Relaxed structures: La2Cr2O3S2

In La2Cr2O3S2, every S atom was replaced by Se or Te. Each began in the structure of La2Cr2O3S2, and the atoms and the lattice relaxed within its symmetry.

La2Cr2O3S2 (I4/mmm), spin-polarized, not the ground state, relaxed in PBEsol:
{"group": "I4/mmm", "cell": {"a": 3.916, "c": 17.357}, "sites": [["Cr", "4c", 0, 0.5, 0], ["La", "4e", 0, 0, 0.1766], ["O", "2a", 0, 0, 0], ["O", "4d", 0, 0.5, 0.25], ["S", "4e", 0, 0, 0.4146]]}

La2Cr2O3Se2 (I4/mmm), spin-polarized, not the ground state, relaxed in PBEsol:
{"group": "I4/mmm", "cell": {"a": 4.044, "c": 18.041}, "sites": [["Cr", "4c", 0, 0.5, 0], ["La", "4e", 0, 0, 0.1823], ["O", "2a", 0, 0, 0], ["O", "4d", 0, 0.5, 0.25], ["Se", "4e", 0, 0, 0.4057]]}

La2Cr2O3Se2 (I4/mmm), spin-polarized, not the ground state, relaxed in HSE06:
{"group": "I4/mmm", "cell": {"a": 4.1, "c": 19.069}, "sites": [["Cr", "4c", 0, 0.5, 0], ["La", "4e", 0, 0, 0.1869], ["O", "2a", 0, 0, 0], ["O", "4d", 0, 0.5, 0.25], ["Se", "4e", 0, 0, 0.4017]]}

La2Cr2O3Te2 (I4/mmm), spin-polarized, not the ground state, relaxed in PBEsol:
{"group": "I4/mmm", "cell": {"a": 4.056, "c": 19.947}, "sites": [["Cr", "4c", 0, 0.5, 0], ["La", "4e", 0, 0, 0.1891], ["O", "2a", 0, 0, 0], ["O", "4d", 0, 0.5, 0.25], ["Te", "4e", 0, 0, 0.4043]]}

La2Cr2O3Te2 (I4/mmm), spin-polarized, not the ground state, relaxed in HSE06:
{"group": "I4/mmm", "cell": {"a": 4.156, "c": 20.754}, "sites": [["Cr", "4c", 0, 0.5, 0], ["La", "4e", 0, 0, 0.1932], ["O", "2a", 0, 0, 0], ["O", "4d", 0, 0.5, 0.25], ["Te", "4e", 0, 0, 0.3987]]}

La2Cr2O3Se2 (I4/mmm), held on the lattice of La2Cr2O3S2, spin-polarized, relaxed in r2SCAN:
{"group": "I4/mmm", "cell": {"a": 4.069, "c": 17.988}, "sites": [["Cr", "4c", 0, 0.5, 0], ["La", "4e", 0, 0, 0.1829], ["O", "2a", 0, 0, 0], ["O", "4d", 0, 0.5, 0.25], ["Se", "4e", 0, 0, 0.4015]]}

La2Cr2O3Se2 (I4/mmm), held on the lattice of La2Cr2O3S2, spin-polarized, relaxed in PBEsol:
{"group": "I4/mmm", "cell": {"a": 3.916, "c": 17.357}, "sites": [["Cr", "4c", 0, 0.5, 0], ["La", "4e", 0, 0, 0.1779], ["O", "2a", 0, 0, 0], ["O", "4d", 0, 0.5, 0.25], ["Se", "4e", 0, 0, 0.4084]]}

La2Cr2O3Se2 (I4/mmm), held on the lattice of La2Cr2O3S2, spin-polarized, relaxed in HSE06:
{"group": "I4/mmm", "cell": {"a": 4.062, "c": 18.216}, "sites": [["Cr", "4c", 0, 0.5, 0], ["La", "4e", 0, 0, 0.1846], ["O", "2a", 0, 0, 0], ["O", "4d", 0, 0.5, 0.25], ["Se", "4e", 0, 0, 0.4003]]}
